Relaxed structures: InAl2P2As

In InAl2P2As, every In atom was replaced by B, Ga or Sb. Each began in the structure of InAl2P2As, and the atoms and the lattice relaxed within its symmetry.

InAl2P2As (P3m1), relaxed in PBEsol (VASP):
{"group": "P3m1", "cell": {"a": 4.003, "c": 9.868}, "sites": [["Al", "1a", 0, 0, 0.3466], ["Al", "1c", "2/3", "1/3", 0.6605], ["As", "1a", 0, 0, 0.0994], ["In", "1b", "1/3", "2/3", 0.9906], ["P", "1b", "1/3", "2/3", 0.7332], ["P", "1c", "2/3", "1/3", 0.4197]]}

GaAl2P2As (P3m1), relaxed in PBEsol (VASP):
{"group": "P3m1", "cell": {"a": 3.912, "c": 9.582}, "sites": [["Al", "1a", 0, 0, 0.3399], ["Al", "1c", "2/3", "1/3", 0.6674], ["As", "1a", 0, 0, 0.0836], ["Ga", "1b", "1/3", "2/3", 0.9929], ["P", "1b", "1/3", "2/3", 0.7467], ["P", "1c", "2/3", "1/3", 0.4195]]}

GaAl2P2As (P3m1), held on the lattice of InAl2P2As, relaxed in PBEsol (VASP):
{"group": "P3m1", "cell": {"a": 4.003, "c": 9.866}, "sites": [["Al", "1a", 0, 0, 0.3397], ["Al", "1c", "2/3", "1/3", 0.6671], ["As", "1a", 0, 0, 0.0833], ["Ga", "1b", "1/3", "2/3", 0.9928], ["P", "1b", "1/3", "2/3", 0.7471], ["P", "1c", "2/3", "1/3", 0.4201]]}
